Relaxed structures: Th

The crystal structure of Th was changed from fcc to bcc or I4/mmm. The composition was held, and the atoms and the lattice relaxed within each structure's symmetry.

Th (Fm-3m), started as fcc, relaxed in r2SCAN (our DFT code):
{"group": "Fm-3m", "cell": {"a": 5.06}, "sites": [["Th", "4a", 0, 0, 0]]}

Th (Fm-3m), started as fcc, relaxed in LDA (VASP):
{"group": "Fm-3m", "cell": {"a": 4.927}, "sites": [["Th", "4a", 0, 0, 0]]}

Th (Fm-3m), started as fcc, relaxed in r2SCAN+rVV10 (VASP):
{"group": "Fm-3m", "cell": {"a": 5.041}, "sites": [["Th", "4a", 0, 0, 0]]}

Th (Im-3m), unstable to distortion according to a learned potential, relaxed in r2SCAN (our DFT code):
{"group": "Im-3m", "cell": {"a": 4.013}, "sites": [["Th", "2a", 0, 0, 0]]}

Th (Im-3m), unstable to distortion according to a learned potential, relaxed in PBEsol (our DFT code):
{"group": "Im-3m", "cell": {"a": 3.941}, "sites": [["Th", "2a", 0, 0, 0]]}

Th (Im-3m), unstable to distortion according to a learned potential, relaxed in LDA (VASP):
{"group": "Im-3m", "cell": {"a": 3.92}, "sites": [["Th", "2a", 0, 0, 0]]}

Th (Fm-3m), started as I4/mmm, relaxed in r2SCAN+rVV10 (VASP):
{"group": "Fm-3m", "cell": {"a": 5.021}, "sites": [["Th", "4a", 0, 0, 0]]}
